Relaxed structures: Ag2InGaSeTe3

Hydrostatic pressure was applied to Ag2InGaSeTe3. The atoms and the lattice relaxed at each pressure.

Ag2InGaSeTe3 (P1), relaxed in HISS+SOC (our DFT code):
8
Lattice="6.8067 -3.1958 -0.0306 6.7993 3.1792 -0.0309 -2.8156 0.0031 5.6503" pbc="T T T"
Te 6.811 1.404 0.069
Ag 11.594 0.009 0.75
Te 9.417 -1.605 1.393
Ga 7.377 -0.14 2.113
Se 5.491 -1.522 2.76
In 3.403 -0.12 3.466
Te 8.063 1.419 4.101
Ag -0.783 0 4.848

Ag2InGaSeTe3 (P1), relaxed in LDA (CP2K):
8
Lattice="6.7953 -3.1278 0.0138 6.787 3.1098 0.0161 -2.7732 0.0057 5.5457" pbc="T T T"
Te 6.799 1.438 0.114
Ag 11.583 0.018 0.832
Te 9.439 -1.569 1.376
Ga 7.387 -0.142 2.13
Se 5.504 -1.559 2.758
In 3.419 -0.124 3.434
Te 8.045 1.391 4.146
Ag -0.761 0.006 4.754

Ag2InGaSeTe3 (P1), at 2 GPa, relaxed in HSE06 (our DFT code):
8
Lattice="6.7546 -3.1657 -0.024 6.7473 3.1496 -0.0208 -2.7874 0.0061 5.591" pbc="T T T"
Te 6.753 1.416 0.079
Ag 11.51 0.021 0.771
Te 9.359 -1.59 1.357
Ga 7.331 -0.139 2.098
Se 5.455 -1.528 2.747
In 3.376 -0.114 3.434
Te 7.997 1.404 4.091
Ag -0.779 -0.008 4.791

Ag2InGaSeTe3 (P1), at 2 GPa, relaxed in PBEsol (our DFT code):
8
Lattice="6.7359 -3.1121 0.0095 6.7284 3.0957 0.0143 -2.7515 0.0076 5.5092" pbc="T T T"
Te 6.731 1.434 0.115
Ag 11.484 0.03 0.822
Te 9.362 -1.557 1.345
Ga 7.325 -0.142 2.11
Se 5.458 -1.55 2.746
In 3.386 -0.114 3.405
Te 7.973 1.384 4.115
Ag -0.759 -0.01 4.731

Ag2InGaSeTe3 (P1), at 2 GPa, relaxed in r2SCAN (our DFT code):
8
Lattice="6.7497 -3.1574 -0.0232 6.7449 3.1467 -0.0185 -2.7846 0.0064 5.5792" pbc="T T T"
Te 6.74 1.43 0.086
Ag 11.501 0.038 0.79
Te 9.357 -1.583 1.333
Ga 7.333 -0.138 2.091
Se 5.462 -1.526 2.749
In 3.376 -0.109 3.424
Te 7.994 1.399 4.091
Ag -0.783 -0.025 4.774

Ag2InGaSeTe3 (P1), at 2 GPa, relaxed in HISS+SOC (our DFT code):
8
Lattice="6.7179 -3.1567 -0.0292 6.7108 3.1411 -0.0275 -2.7773 0.0047 5.5733" pbc="T T T"
Te 6.719 1.398 0.072
Ag 11.449 0.019 0.755
Te 9.303 -1.587 1.358
Ga 7.289 -0.139 2.086
Se 5.422 -1.511 2.729
In 3.355 -0.116 3.419
Te 7.954 1.401 4.06
Ag -0.782 -0.003 4.772

Ag2InGaSeTe3 (P1), at 2 GPa, relaxed in LDA (CP2K):
8
Lattice="6.7078 -3.0948 0.0107 6.7009 3.0797 0.0156 -2.7391 0.0074 5.4834" pbc="T T T"
Te 6.703 1.428 0.115
Ag 11.434 0.034 0.836
Te 9.32 -1.556 1.342
Ga 7.299 -0.14 2.1
Se 5.437 -1.536 2.734
In 3.372 -0.115 3.393
Te 7.945 1.373 4.098
Ag -0.758 -0.006 4.691

Ag2InGaSeTe3 (P1), at 4 GPa, relaxed in HSE06 (our DFT code):
8
Lattice="6.669 -3.1319 -0.0273 6.6639 3.1208 -0.0216 -2.7537 0.0076 5.5241" pbc="T T T"
Te 6.66 1.418 0.079
Ag 11.365 0.037 0.784
Te 9.245 -1.578 1.312
Ga 7.248 -0.135 2.064
Se 5.39 -1.506 2.722
In 3.327 -0.103 3.39
Te 7.902 1.384 4.047
Ag -0.775 -0.023 4.716

Ag2InGaSeTe3 (P1), at 4 GPa, relaxed in PBEsol (our DFT code):
8
Lattice="6.65 -3.0814 0.0019 6.6462 3.0726 0.0127 -2.7208 0.0113 5.4535" pbc="T T T"
Te 6.621 1.434 0.119
Ag 11.332 0.072 0.841
Te 9.248 -1.545 1.29
Ga 7.243 -0.143 2.07
Se 5.396 -1.52 2.74
In 3.339 -0.089 3.362
Te 7.889 1.365 4.058
Ag -0.756 -0.048 4.672

Ag2InGaSeTe3 (P1), at 4 GPa, relaxed in r2SCAN (our DFT code) (doubtful: this method may have relaxed the cell to another structure than the given one):
8
Lattice="6.5909 -3.1689 -0.0773 6.5978 3.1833 -0.0691 -2.7647 0.0048 5.3876" pbc="T T T"
Te 6.634 1.638 0.027
Ag 11.174 -0.12 1.106
Te 2.422 1.455 1.147
Ga 7.238 -0.043 1.892
Se 5.286 -1.286 2.573
In 3.144 -0.022 3.349
Te 7.905 1.269 4.019
Ag -0.722 -0.131 4.161

Ag2InGaSeTe3 (P1), at 4 GPa, relaxed in HISS+SOC (our DFT code):
8
Lattice="6.639 -3.124 -0.0328 6.6342 3.1135 -0.028 -2.7463 0.0067 5.5107" pbc="T T T"
Te 6.63 1.4 0.072
Ag 11.315 0.038 0.766
Te 9.199 -1.573 1.314
Ga 7.212 -0.137 2.054
Se 5.362 -1.492 2.707
In 3.312 -0.105 3.377
Te 7.866 1.383 4.017
Ag -0.778 -0.019 4.706

Ag2InGaSeTe3 (P1), at 4 GPa, relaxed in LDA (CP2K):
8
Lattice="6.6266 -3.0667 0.0043 6.6244 3.0619 0.0124 -2.71 0.0084 5.4211" pbc="T T T"
Te 6.611 1.462 0.117
Ag 11.272 0.049 0.9
Te 9.193 -1.572 1.276
Ga 7.231 -0.126 2.043
Se 5.374 -1.473 2.718
In 3.31 -0.08 3.365
Te 7.886 1.326 4.054
Ag -0.733 -0.051 4.574

Ag2InGaSeTe3 (P1), at 6 GPa, relaxed in HSE06 (our DFT code):
8
Lattice="6.5174 -3.0442 -0.1001 6.5536 3.116 -0.0565 -2.7428 0.0237 5.5161" pbc="T T T"
Te 6.329 1.427 0.079
Ag 11.07 0.401 0.722
Te 9.111 -1.458 1.078
Ga 7.096 -0.161 1.948
Se 5.326 -1.487 2.823
In 3.311 0.026 3.28
Te 7.804 1.453 3.819
Ag -0.83 -0.271 4.848

Ag2InGaSeTe3 (P1), at 6 GPa, relaxed in HISS+SOC (our DFT code):
8
Lattice="6.5619 -3.0956 -0.0404 6.5645 3.0965 -0.0313 -2.7194 0.0082 5.4529" pbc="T T T"
Te 6.538 1.418 0.074
Ag 11.174 0.069 0.797
Te 9.092 -1.568 1.252
Ga 7.143 -0.13 2.011
Se 5.308 -1.457 2.696
In 3.265 -0.078 3.338
Te 7.802 1.361 3.968
Ag -0.77 -0.061 4.627

Ag2InGaSeTe3 (P1), at 6 GPa, relaxed in LDA (CP2K) (doubtful: this method may have relaxed the cell to another structure than the given one):
8
Lattice="6.1694 -2.9127 -0.393 6.1844 2.945 -0.3674 -2.8451 0.0152 5.6872" pbc="T T T"
Te 5.751 1.497 -0.031
Ag 10.02 0.732 0.237
Te 2.388 1.39 0.901
Ga 6.589 -0.329 1.585
Se 4.939 -1.573 2.749
In 3.269 0.321 3.232
Te 7.476 1.337 3.348
Ag 5.215 2.229 4.486
